TiMo2Si2C5 (R3m)

The starting structure is that of SiC (R3m), with 2/5 of the Si replaced by Mo and 1/5 of the Si replaced by Ti in one ordered arrangement.

PBE: plane-wave DFT (VASP), gave the structure
SevenNet-0: machine-learned potential, relaxed for itself

Computing times, on virtual CPUs of a shared server
Method | k-points | One run
PBE (VASP) | 12×12×12 | 4.5 min on 2 CPUs
r2SCAN (VASP) | 12×12×12 | 3 min on 8 CPUs
SevenNet-0 | n/a | under 1 s on 1 CPU
One run is the wall time to compute the 10-atom cell from scratch, at fixed geometry with those k-points, plus any analysis of its bands, orbitals and charges, which differs between methods.

The density of states is a broadened average over interpolated bands, and can be 20% or more from the value at the Fermi level itself. The formation energy's elemental references include diamond-cubic C. The k-mesh alone can make changes of about 3% in the density of states, so its trend here is hardly resolved.

data_TiMo2Si2C5
_symmetry_space_group_name_H-M 'R3m'
_symmetry_Int_Tables_number 160
_cell_length_a 3.178
_cell_length_b 3.178
_cell_length_c 40.892
_cell_angle_alpha 90
_cell_angle_beta 90
_cell_angle_gamma 120
loop_
_atom_site_label
_atom_site_fract_x
_atom_site_fract_y
_atom_site_fract_z
C1 0 0 0.873
C2 0 0 0.6006
C3 0 0 0.3986
C4 0 0 0.1361
C5 0 0 0.995
Si1 0 0 0.9202
Si2 0 0 0.6484
Ti1 0 0 0.0469
Mo1 0 0 0.4469
Mo2 0 0 0.1843

Method | Formation energy (eV/atom) | Volume per atom (Å³) | Bulk modulus (GPa) | Density of states at E_F (states/eV per atom)
PBE | 0.071 | 11.92 | n/a | 0.43
SevenNet-0 | −0.027 | 11.85 | 220 | n/a

It has no band gap in PBE, and the states at the Fermi level are mainly Mo d.

At 0 K, SevenNet-0 finds no imaginary vibration in a supercell of 40 atoms. In PBE it is unstable against its elements.